Computed properties of Zr2Ti2Ag (Cmme)

This crystal was derived from Zr4Ag (I4/mmm) by making a 2 + 2 superlattice of Zr and Ti (110) planes ({100} on the underlying cubic axes).

Structure relaxed by r2SCAN in our DFT code. Relaxed separately: the hybrid HSE06 (our DFT code), PBEsol (our DFT code) and the machine-learned potential MACE-MPA-0.

Computing times, on virtual CPUs of a shared AMD EPYC server
Method | k-points | One run
r2SCAN (our DFT code) | 8×4×8 | 2 min on 4 CPUs
r2SCAN (VASP) | 8×4×8 | not given
PBEsol (our DFT code) | 8×4×8 | 2.3 min on 2 CPUs
MVS (VASP) | 8×4×8 | not given
r2SCAN+D3(BJ) (our DFT code) | 8×4×8 | 86 s on 4 CPUs
HSE06 (our DFT code) | 8×4×8 | 2.7 min on 16 CPUs
HSEsol (our DFT code) | 8×4×8 | 3 min on 16 CPUs
MACE-MPA-0 | n/a | under 1 s on 1 CPU
One run is the wall time to compute the 20-atom cell from scratch, at fixed geometry with those k-points, plus any analysis of its bands, orbitals and charges, which differs between methods.

HSE06 tends to make a metal's bands too wide and its moments too large, so a GGA is often nearer to measurement. The density of states is a broadened average over interpolated bands, and can be 20% or more from the value at the Fermi level itself. A review of the runs doubts the density of states from PBEsol (our DFT code) and MACE-MPA-0, as this method may have relaxed the cell to another structure than the given one.

{"space_group": "Cmme (No. 67)", "abc_angstrom": [4.369, 20.263, 8.862], "angles": [90, 90, 90], "sites": [["Ti", "8m", 0, 0.5546, 0.103], ["Zr", "8m", 0, 0.0508, 0.3433], ["Ti", "8m", 0, 0.1527, 0.1166], ["Zr", "8m", 0, 0.1507, 0.6317], ["Ag", "4g", 0, 0.75, 0.1177], ["Ag", "4g", 0, 0.25, 0.3648]]}

At 0 K, MACE-MPA-0 finds no imaginary vibration in a supercell of 40 atoms.

Property | r2SCAN | HSE06 | PBEsol | MACE-MPA-0
Formation energy (eV/atom) | 0.010 | 0.034 | −0.017 | −0.004
Volume per atom (Å³) | 19.61 | 19.67 | 18.82 | 19.71
Bulk modulus (GPa) | n/a | n/a | n/a | 100
Density of states within 0.4 eV of E_F (states/eV per atom) | 1.00 | 0.75 | 1.11 | n/a

It has no band gap in r2SCAN, and the states at the Fermi level are mainly Zr d and Ti d. It has none in HSE06 or HSEsol either. The force field EAM has no result, as it relaxes the crystal to another structure.